Relaxed structures: RhPt3

In RhPt3, one Rh atom in 8 was replaced by Fe, Ir or Au. All runs used one cell of 32 atoms, in which the atoms and the lattice relaxed.

RhPt3 (I4/mmm), relaxed in r2SCAN+rVV10:
{"group": "I4/mmm", "cell": {"a": 3.889, "c": 7.791}, "sites": [["Pt", "2b", 0, 0, 0.5], ["Pt", "4d", 0, 0.5, 0.25], ["Rh", "2a", 0, 0, 0]]}

RhPt3 (I4/mmm), relaxed in HSE06:
{"group": "I4/mmm", "cell": {"a": 3.886, "c": 7.802}, "sites": [["Pt", "2b", 0, 0, 0.5], ["Pt", "4d", 0, 0.5, 0.25], ["Rh", "2a", 0, 0, 0]]}

Fe substituting for Rh in RhPt3 (I4/mmm), 1 in 8, spin-polarized, relaxed in r2SCAN:
{"group": "P4/mmm", "cell": {"a": 7.805, "c": 7.85}, "sites": [["Fe", "1a", 0, 0, 0], ["Pt", "1b", 0, 0, 0.5], ["Pt", "1d", 0.5, 0.5, 0.5], ["Pt", "2e", 0, 0.5, 0.5], ["Pt", "4j", 0.2478, 0.2478, 0], ["Pt", "8s", 0, 0.2477, 0.2476], ["Pt", "8t", 0.249, 0.5, 0.2494], ["Rh", "1c", 0.5, 0.5, 0], ["Rh", "2f", 0, 0.5, 0], ["Rh", "4k", 0.2491, 0.2491, 0.5]]}

Fe substituting for Rh in RhPt3 (I4/mmm), 1 in 8, spin-polarized, relaxed in PBEsol:
{"group": "P4/mmm", "cell": {"a": 7.751, "c": 7.778}, "sites": [["Fe", "1a", 0, 0, 0], ["Pt", "1b", 0, 0, 0.5], ["Pt", "1d", 0.5, 0.5, 0.5], ["Pt", "2e", 0, 0.5, 0.5], ["Pt", "4j", 0.248, 0.248, 0], ["Pt", "8s", 0, 0.248, 0.2478], ["Pt", "8t", 0.2493, 0.5, 0.2496], ["Rh", "1c", 0.5, 0.5, 0], ["Rh", "2f", 0, 0.5, 0], ["Rh", "4k", 0.2489, 0.2489, 0.5]]}

Fe substituting for Rh in RhPt3 (I4/mmm), 1 in 8, spin-polarized, relaxed in r2SCAN+rVV10:
{"group": "P4/mmm", "cell": {"a": 7.774, "c": 7.815}, "sites": [["Fe", "1a", 0, 0, 0], ["Pt", "1b", 0, 0, 0.5], ["Pt", "1d", 0.5, 0.5, 0.5], ["Pt", "2e", 0, 0.5, 0.5], ["Pt", "4j", 0.2477, 0.2477, 0], ["Pt", "8s", 0, 0.2477, 0.2476], ["Pt", "8t", 0.2491, 0.5, 0.2494], ["Rh", "1c", 0.5, 0.5, 0], ["Rh", "2f", 0, 0.5, 0], ["Rh", "4k", 0.2491, 0.2491, 0.5]]}

Fe substituting for Rh in RhPt3 (I4/mmm), 1 in 8, spin-polarized, relaxed in HSE06 (doubtful):
{"group": "P4/mmm", "cell": {"a": 7.809, "c": 7.842}, "sites": [["Fe", "1a", 0, 0, 0], ["Pt", "1b", 0, 0, 0.5], ["Pt", "1d", 0.5, 0.5, 0.5], ["Pt", "2e", 0, 0.5, 0.5], ["Pt", "4j", 0.2496, 0.2496, 0], ["Pt", "8s", 0, 0.2487, 0.2472], ["Pt", "8t", 0.2493, 0.5, 0.2507], ["Rh", "1c", 0.5, 0.5, 0], ["Rh", "2f", 0, 0.5, 0], ["Rh", "4k", 0.2493, 0.2493, 0.5]]}

Ir substituting for Rh in RhPt3 (I4/mmm), 1 in 8, relaxed in r2SCAN:
{"group": "P4/mmm", "cell": {"a": 7.81, "c": 7.821}, "sites": [["Ir", "1a", 0, 0, 0], ["Pt", "1b", 0, 0, 0.5], ["Pt", "1d", 0.5, 0.5, 0.5], ["Pt", "2e", 0, 0.5, 0.5], ["Pt", "4j", 0.2497, 0.2497, 0], ["Pt", "8s", 0, 0.2497, 0.2496], ["Pt", "8t", 0.25, 0.5, 0.25], ["Rh", "1c", 0.5, 0.5, 0], ["Rh", "2f", 0, 0.5, 0], ["Rh", "4k", 0.25, 0.25, 0.5]]}

Ir substituting for Rh in RhPt3 (I4/mmm), 1 in 8, relaxed in PBEsol:
{"group": "P4/mmm", "cell": {"a": 7.767, "c": 7.776}, "sites": [["Ir", "1a", 0, 0, 0], ["Pt", "1b", 0, 0, 0.5], ["Pt", "1d", 0.5, 0.5, 0.5], ["Pt", "2e", 0, 0.5, 0.5], ["Pt", "4j", 0.2498, 0.2498, 0], ["Pt", "8s", 0, 0.2498, 0.2498], ["Pt", "8t", 0.2501, 0.5, 0.25], ["Rh", "1c", 0.5, 0.5, 0], ["Rh", "2f", 0, 0.5, 0], ["Rh", "4k", 0.25, 0.25, 0.5]]}

Ir substituting for Rh in RhPt3 (I4/mmm), 1 in 8, relaxed in r2SCAN+rVV10:
{"group": "P4/mmm", "cell": {"a": 7.781, "c": 7.792}, "sites": [["Ir", "1a", 0, 0, 0], ["Pt", "1b", 0, 0, 0.5], ["Pt", "1d", 0.5, 0.5, 0.5], ["Pt", "2e", 0, 0.5, 0.5], ["Pt", "4j", 0.2498, 0.2498, 0], ["Pt", "8s", 0, 0.2498, 0.2497], ["Pt", "8t", 0.25, 0.5, 0.25], ["Rh", "1c", 0.5, 0.5, 0], ["Rh", "2f", 0, 0.5, 0], ["Rh", "4k", 0.25, 0.25, 0.5]]}

Ir substituting for Rh in RhPt3 (I4/mmm), 1 in 8, relaxed in HSE06:
{"group": "P4/mmm", "cell": {"a": 7.777, "c": 7.797}, "sites": [["Ir", "1a", 0, 0, 0], ["Pt", "1b", 0, 0, 0.5], ["Pt", "1d", 0.5, 0.5, 0.5], ["Pt", "2e", 0, 0.5, 0.5], ["Pt", "4j", 0.2489, 0.2489, 0], ["Pt", "8s", 0, 0.2498, 0.2497], ["Pt", "8t", 0.2502, 0.5, 0.2494], ["Rh", "1c", 0.5, 0.5, 0], ["Rh", "2f", 0, 0.5, 0], ["Rh", "4k", 0.2499, 0.2499, 0.5]]}

Au substituting for Rh in RhPt3 (I4/mmm), 1 in 8, relaxed in r2SCAN:
{"group": "P4/mmm", "cell": {"a": 7.829, "c": 7.838}, "sites": [["Au", "1a", 0, 0, 0], ["Pt", "1b", 0, 0, 0.5], ["Pt", "1d", 0.5, 0.5, 0.5], ["Pt", "2e", 0, 0.5, 0.5], ["Pt", "4j", 0.2532, 0.2532, 0], ["Pt", "8s", 0, 0.253, 0.2533], ["Pt", "8t", 0.2504, 0.5, 0.2506], ["Rh", "1c", 0.5, 0.5, 0], ["Rh", "2f", 0, 0.5, 0], ["Rh", "4k", 0.2509, 0.2509, 0.5]]}

Au substituting for Rh in RhPt3 (I4/mmm), 1 in 8, relaxed in PBEsol:
{"group": "P4/mmm", "cell": {"a": 7.781, "c": 7.796}, "sites": [["Au", "1a", 0, 0, 0], ["Pt", "1b", 0, 0, 0.5], ["Pt", "1d", 0.5, 0.5, 0.5], ["Pt", "2e", 0, 0.5, 0.5], ["Pt", "4j", 0.253, 0.253, 0], ["Pt", "8s", 0, 0.2529, 0.2531], ["Pt", "8t", 0.2504, 0.5, 0.2505], ["Rh", "1c", 0.5, 0.5, 0], ["Rh", "2f", 0, 0.5, 0], ["Rh", "4k", 0.2507, 0.2507, 0.5]]}

Au substituting for Rh in RhPt3 (I4/mmm), 1 in 8, relaxed in r2SCAN+rVV10:
{"group": "P4/mmm", "cell": {"a": 7.796, "c": 7.814}, "sites": [["Au", "1a", 0, 0, 0], ["Pt", "1b", 0, 0, 0.5], ["Pt", "1d", 0.5, 0.5, 0.5], ["Pt", "2e", 0, 0.5, 0.5], ["Pt", "4j", 0.2531, 0.2531, 0], ["Pt", "8s", 0, 0.2529, 0.2532], ["Pt", "8t", 0.2504, 0.5, 0.2506], ["Rh", "1c", 0.5, 0.5, 0], ["Rh", "2f", 0, 0.5, 0], ["Rh", "4k", 0.2509, 0.2509, 0.5]]}

Au substituting for Rh in RhPt3 (I4/mmm), 1 in 8, relaxed in HSE06:
{"group": "P4/mmm", "cell": {"a": 7.791, "c": 7.826}, "sites": [["Au", "1a", 0, 0, 0], ["Pt", "1b", 0, 0, 0.5], ["Pt", "1d", 0.5, 0.5, 0.5], ["Pt", "2e", 0, 0.5, 0.5], ["Pt", "4j", 0.2545, 0.2545, 0], ["Pt", "8s", 0, 0.2525, 0.254], ["Pt", "8t", 0.2498, 0.5, 0.2508], ["Rh", "1c", 0.5, 0.5, 0], ["Rh", "2f", 0, 0.5, 0], ["Rh", "4k", 0.2526, 0.2526, 0.5]]}
